Trigonal WNbV2C3 from first principles

This crystal was built from TaNbV2C3 (R3m; itself made from Nb4C3 by substitution) by replacing Ta by W.

How was it computed?
r2SCAN: meta-GGA DFT (our DFT code), gave the structure
HSE06: hybrid DFT (our DFT code), relaxed for itself
RPA@r2SCAN: random-phase approximation (VASP), at the r2SCAN geometry

Computing times, on virtual CPUs of a shared AMD EPYC server
Method | k-points | One run
r2SCAN (our DFT code) | 15×15×15 | 3.7 min on 1 CPU
r2SCAN (VASP) | 15×15×15 | not given
r2SCAN+SOC (our DFT code) | 15×15×15 | 3.9 min on 2 CPUs
MS-PBEl (VASP) | 15×15×15 | not given
HSE06 (our DFT code) | 12×12×12 | 58 s on 12 CPUs
HSE12s (our DFT code) | 12×12×12 | 79 s on 12 CPUs
RPA@r2SCAN (VASP) | n/a | not given
One run is the wall time to compute the 7-atom cell from scratch, at fixed geometry with those k-points, plus any analysis of its bands, orbitals and charges, which differs between methods. The RPA's time for a cell covers about twenty starts of its program, on the primitive cell and several k-meshes, which count as one run.

The formation energy's elemental references include diamond-cubic C. The RPA's numerical error is about 5 meV per atom in a crystal with a clear gap and 15 in one without, or at times three times that, so it doesn't resolve smaller differences. HSE06 tends to make a metal's bands too wide and its moments too large, so a GGA is often nearer to measurement. The density of states is a broadened average over interpolated bands, and can be 20% or more from the value at the Fermi level itself.

Where are the atoms?
The crystal is trigonal (R3m). Its primitive cell in fractional coordinates:
a, b, c = 2.989, 2.989, 9.891 Å; α, β, γ = 98.69°, 98.69°, 60°
C 0.4948 0.4948 0.4845
C 0.0071 0.0071 0.0212
C 0.9105 0.9105 0.7314
V 0.7936 0.7936 0.3807
V 0.2034 0.2034 0.6102
Nb 0.6247 0.6247 0.8742
W 0.3809 0.3809 0.1428

What is known of its stability?
At 0 K, the machine-learned potential MACE-MPA-0 finds no imaginary vibration in a supercell of 28 atoms.

What does the calculation predict?
Property | Method and value
Formation energy (eV/atom) | r2SCAN gives −0.444, HSE06 gives −0.435, RPA@r2SCAN gives −0.374
Volume per atom (Å³) | r2SCAN gives 10.77, HSE06 gives 10.56
Density of states at E_F (states/eV per atom) | r2SCAN gives 0.51, HSE06 gives 0.39

It has no band gap in r2SCAN, and the states at the Fermi level are mainly V d and W d. It has none in HSE06 or HSE12s either.